Relaxed structures: CuSi

Hydrostatic pressure was applied to CuSi. The atoms and the lattice relaxed at each pressure.

CuSi (Immm), relaxed in AM05 (VASP):
{"group": "Immm", "cell": {"a": 2.505, "b": 3.618, "c": 12.063}, "sites": [["Cu", "4i", 0, 0, 0.1842], ["Si", "4i", 0, 0, 0.4006]]}

CuSi (Immm), relaxed in GAM (VASP):
{"group": "Immm", "cell": {"a": 2.477, "b": 3.696, "c": 11.822}, "sites": [["Cu", "4i", 0, 0, 0.1867], ["Si", "4i", 0, 0, 0.4004]]}

CuSi (Immm), relaxed in HSE06 (our DFT code):
{"group": "Immm", "cell": {"a": 2.518, "b": 3.712, "c": 12.09}, "sites": [["Cu", "4i", 0, 0, 0.1778], ["Si", "4i", 0, 0, 0.4012]]}

CuSi (Immm), at 2.5 GPa, relaxed in r2SCAN (our DFT code):
{"group": "Immm", "cell": {"a": 2.497, "b": 3.61, "c": 12.027}, "sites": [["Cu", "4i", 0, 0, 0.1826], ["Si", "4i", 0, 0, 0.4008]]}

CuSi (Immm), at 2.5 GPa, relaxed in PBEsol (our DFT code):
{"group": "Immm", "cell": {"a": 2.497, "b": 3.582, "c": 12.017}, "sites": [["Cu", "4i", 0, 0, 0.1842], ["Si", "4i", 0, 0, 0.4009]]}

CuSi (Immm), at 2.5 GPa, relaxed in r2SCAN+rVV10 (our DFT code):
{"group": "Immm", "cell": {"a": 2.494, "b": 3.589, "c": 12.009}, "sites": [["Cu", "4i", 0, 0, 0.1833], ["Si", "4i", 0, 0, 0.4009]]}

CuSi (Immm), at 2.5 GPa, relaxed in HSE06 (our DFT code):
{"group": "Immm", "cell": {"a": 2.509, "b": 3.666, "c": 12.021}, "sites": [["Cu", "4i", 0, 0, 0.1793], ["Si", "4i", 0, 0, 0.4013]]}

CuSi (Immm), at 5 GPa, relaxed in r2SCAN (our DFT code):
{"group": "Immm", "cell": {"a": 2.487, "b": 3.579, "c": 11.962}, "sites": [["Cu", "4i", 0, 0, 0.1831], ["Si", "4i", 0, 0, 0.4011]]}

CuSi (Immm), at 5 GPa, relaxed in PBEsol (our DFT code):
{"group": "Immm", "cell": {"a": 2.487, "b": 3.552, "c": 11.956}, "sites": [["Cu", "4i", 0, 0, 0.1845], ["Si", "4i", 0, 0, 0.4012]]}

CuSi (Immm), at 5 GPa, relaxed in r2SCAN+rVV10 (our DFT code):
{"group": "Immm", "cell": {"a": 2.485, "b": 3.56, "c": 11.946}, "sites": [["Cu", "4i", 0, 0, 0.1837], ["Si", "4i", 0, 0, 0.4012]]}

CuSi (Immm), at 5 GPa, relaxed in HSE06 (our DFT code):
{"group": "Immm", "cell": {"a": 2.5, "b": 3.63, "c": 11.955}, "sites": [["Cu", "4i", 0, 0, 0.1802], ["Si", "4i", 0, 0, 0.4015]]}

CuSi (Immm), at 7.5 GPa, relaxed in r2SCAN (our DFT code):
{"group": "Immm", "cell": {"a": 2.479, "b": 3.552, "c": 11.901}, "sites": [["Cu", "4i", 0, 0, 0.1835], ["Si", "4i", 0, 0, 0.4012]]}

CuSi (Immm), at 7.5 GPa, relaxed in PBEsol (our DFT code):
{"group": "Immm", "cell": {"a": 2.478, "b": 3.523, "c": 11.9}, "sites": [["Cu", "4i", 0, 0, 0.1847], ["Si", "4i", 0, 0, 0.4015]]}

CuSi (Immm), at 7.5 GPa, relaxed in r2SCAN+rVV10 (our DFT code):
{"group": "Immm", "cell": {"a": 2.477, "b": 3.533, "c": 11.886}, "sites": [["Cu", "4i", 0, 0, 0.1841], ["Si", "4i", 0, 0, 0.4014]]}

CuSi (Immm), at 7.5 GPa, relaxed in HSE06 (our DFT code):
{"group": "Immm", "cell": {"a": 2.491, "b": 3.597, "c": 11.895}, "sites": [["Cu", "4i", 0, 0, 0.181], ["Si", "4i", 0, 0, 0.4016]]}

CuSi (Immm), at 10 GPa, relaxed in r2SCAN (our DFT code):
{"group": "Immm", "cell": {"a": 2.471, "b": 3.526, "c": 11.844}, "sites": [["Cu", "4i", 0, 0, 0.1839], ["Si", "4i", 0, 0, 0.4014]]}

CuSi (Immm), at 10 GPa, relaxed in PBEsol (our DFT code):
{"group": "Immm", "cell": {"a": 2.47, "b": 3.497, "c": 11.848}, "sites": [["Cu", "4i", 0, 0, 0.185], ["Si", "4i", 0, 0, 0.4017]]}

CuSi (Immm), at 10 GPa, relaxed in AM05 (VASP):
{"group": "Immm", "cell": {"a": 2.468, "b": 3.499, "c": 11.833}, "sites": [["Cu", "4i", 0, 0, 0.1854], ["Si", "4i", 0, 0, 0.4016]]}

CuSi (Immm), at 10 GPa, relaxed in GAM (VASP):
{"group": "Immm", "cell": {"a": 2.439, "b": 3.599, "c": 11.587}, "sites": [["Cu", "4i", 0, 0, 0.1863], ["Si", "4i", 0, 0, 0.4011]]}

CuSi (Immm), at 10 GPa, relaxed in r2SCAN+rVV10 (our DFT code):
{"group": "Immm", "cell": {"a": 2.47, "b": 3.508, "c": 11.831}, "sites": [["Cu", "4i", 0, 0, 0.1844], ["Si", "4i", 0, 0, 0.4015]]}

CuSi (Immm), at 10 GPa, relaxed in HSE06 (our DFT code):
{"group": "Immm", "cell": {"a": 2.483, "b": 3.566, "c": 11.842}, "sites": [["Cu", "4i", 0, 0, 0.1817], ["Si", "4i", 0, 0, 0.4017]]}
